Relaxed structures: Fe5Pt3Pd2

Films of Fe5Pt3Pd2 were cut with (110) or (101) faces. Each has the bulk's composition, and bare surfaces. Indices refer to the conventional cell of the ordered crystal (P4/mmm). On the tetragonal axes of the simpler crystal in which Pd and Pt aren't told apart, (110) is of the type {110} and (101) is of the type {501}. The in-plane lattice was held at the bulk's, and all atoms relaxed.

Fe5Pt3Pd2 (P4/mmm), spin-polarized, relaxed in r2SCAN:
{"group": "P4/mmm", "cell": {"a": 2.723, "c": 18.652}, "sites": [["Fe", "1b", 0, 0, 0.5], ["Fe", "2g", 0, 0, 0.0999], ["Fe", "2g", 0, 0, 0.2999], ["Pd", "2h", 0.5, 0.5, 0.1999], ["Pt", "1c", 0.5, 0.5, 0], ["Pt", "2h", 0.5, 0.5, 0.3993]]}

The (110) surface of Fe5Pt3Pd2 (P4/mmm), 7.6 Å film, spin-polarized, relaxed in PBEsol:
40
Lattice="18.5583 0 0 0 3.7904 0 0 0 18.6855" pbc="T T F"
Pt 0 0 6.529
Pd 3.719 0 6.478
Pt 7.409 0 6.519
Pt 11.149 0 6.519
Pd 14.839 0 6.478
Fe 1.81 1.895 6.61
Fe 5.615 1.895 6.603
Fe 9.279 1.895 6.556
Fe 12.944 1.895 6.603
Fe 16.748 1.895 6.61
Fe 9.279 0 8.349
Fe 1.878 0 8.358
Fe 5.552 0 8.362
Fe 13.006 0 8.362
Fe 16.681 0 8.358
Pt 0 1.895 8.414
Pd 3.716 1.895 8.376
Pt 7.426 1.895 8.404
Pt 11.133 1.895 8.404
Pd 14.843 1.895 8.376
Pt 0 0 10.272
Pd 3.716 0 10.309
Pt 7.426 0 10.281
Pt 11.133 0 10.281
Pd 14.843 0 10.309
Fe 1.878 1.895 10.327
Fe 5.552 1.895 10.324
Fe 9.279 1.895 10.336
Fe 13.006 1.895 10.324
Fe 16.681 1.895 10.327
Fe 1.81 0 12.075
Fe 5.615 0 12.082
Fe 9.279 0 12.129
Fe 12.944 0 12.082
Fe 16.748 0 12.075
Pt 0 1.895 12.157
Pd 3.719 1.895 12.208
Pt 7.409 1.895 12.166
Pt 11.149 1.895 12.166
Pd 14.839 1.895 12.208

The (110) surface of Fe5Pt3Pd2 (P4/mmm), 7.6 Å film, spin-polarized, relaxed in r2SCAN:
40
Lattice="18.6553 0 0 0 3.8514 0 0 0 18.6855" pbc="T T F"
Fe 9.328 1.926 6.316
Pt 0 0 6.503
Pd 3.759 0 6.456
Pt 7.499 0 6.481
Pt 11.156 0 6.481
Pd 14.896 0 6.456
Fe 1.775 1.926 6.545
Fe 5.728 1.926 6.53
Fe 12.927 1.926 6.53
Fe 16.88 1.926 6.545
Fe 9.328 0 8.348
Fe 1.901 0 8.356
Fe 5.612 0 8.357
Fe 13.043 0 8.357
Fe 16.755 0 8.356
Pt 0 1.926 8.403
Pd 3.757 1.926 8.351
Pt 7.506 1.926 8.383
Pt 11.149 1.926 8.383
Pd 14.898 1.926 8.351
Pt 0 0 10.283
Pd 3.757 0 10.335
Pt 7.506 0 10.303
Pt 11.149 0 10.303
Pd 14.898 0 10.335
Fe 1.901 1.926 10.33
Fe 5.612 1.926 10.329
Fe 9.328 1.926 10.338
Fe 13.043 1.926 10.329
Fe 16.755 1.926 10.33
Fe 1.775 0 12.141
Fe 16.88 0 12.141
Fe 5.728 0 12.156
Fe 12.927 0 12.156
Pt 0 1.926 12.182
Pd 3.759 1.926 12.23
Pt 7.499 1.926 12.204
Pt 11.156 1.926 12.204
Pd 14.896 1.926 12.23
Fe 9.328 0 12.369

The (101) surface of Fe5Pt3Pd2 (P4/mmm), 10.6 Å film, spin-polarized, relaxed in PBEsol:
40
Lattice="18.7509 0 0 0 2.6802 0 0 0 23.0801" pbc="T T F"
Fe 1.694 0 6.531
Pt 11.552 1.34 6.829
Pd 14.582 1.34 7.035
Fe 5.543 0 7.167
Pt 18.469 1.34 7.393
Fe 9.44 0 7.749
Pd 3.45 1.34 7.826
Fe 16.413 0 8.263
Pt 7.316 1.34 8.429
Fe 13.019 0 8.533
Fe 1.301 0 8.944
Pt 10.962 1.34 9.408
Fe 5.125 0 9.508
Pd 14.839 1.34 9.896
Pt 17.845 1.34 10.093
Fe 8.835 0 10.24
Pd 3.003 1.34 10.498
Fe 12.643 0 10.983
Pt 6.734 1.34 11.109
Fe 0.952 0 11.412
Fe 16.266 0 11.668
Pt 10.484 1.34 11.971
Fe 4.576 0 12.097
Pd 14.216 1.34 12.582
Fe 8.384 0 12.84
Pt 18.124 1.34 12.987
Pd 2.379 1.34 13.185
Fe 12.093 0 13.572
Pt 6.256 1.34 13.672
Fe 15.917 0 14.136
Fe 4.2 0 14.547
Pt 9.902 1.34 14.651
Fe 0.805 0 14.818
Fe 7.778 0 15.331
Pd 13.769 1.34 15.254
Pt 17.501 1.34 15.687
Fe 11.676 0 15.913
Pd 2.636 1.34 16.045
Pt 5.666 1.34 16.251
Fe 15.524 0 16.549

The (101) surface of Fe5Pt3Pd2 (P4/mmm), 10.6 Å film, spin-polarized, relaxed in r2SCAN:
40
Lattice="18.853 0 0 0 2.7234 0 0 0 23.0801" pbc="T T F"
Fe 1.744 0 6.49
Pt 11.599 1.362 6.739
Pd 14.716 1.362 6.986
Fe 5.604 0 7.13
Pt 18.584 1.362 7.324
Fe 9.502 0 7.693
Pd 3.504 1.362 7.792
Fe 16.537 0 8.245
Pt 7.378 1.362 8.385
Fe 13.089 0 8.466
Fe 1.315 0 8.898
Pt 11.031 1.362 9.369
Fe 5.173 0 9.497
Pd 14.925 1.362 9.858
Pt 17.953 1.362 10.067
Fe 8.885 0 10.241
Pd 3.017 1.362 10.496
Fe 12.714 0 10.953
Pt 6.774 1.362 11.109
Fe 0.95 0 11.441
Fe 16.362 0 11.639
Pt 10.539 1.362 11.971
Fe 4.598 0 12.128
Pd 14.295 1.362 12.585
Fe 8.427 0 12.839
Pt 18.212 1.362 13.013
Pd 2.388 1.362 13.222
Fe 12.139 0 13.583
Pt 6.282 1.362 13.711
Fe 15.997 0 14.182
Fe 4.223 0 14.614
Pt 9.934 1.362 14.695
Fe 0.775 0 14.835
Pd 13.808 1.362 15.288
Fe 7.81 0 15.387
Pt 17.581 1.362 15.756
Fe 11.709 0 15.95
Pd 2.596 1.362 16.094
Pt 5.714 1.362 16.341
Fe 15.569 0 16.59
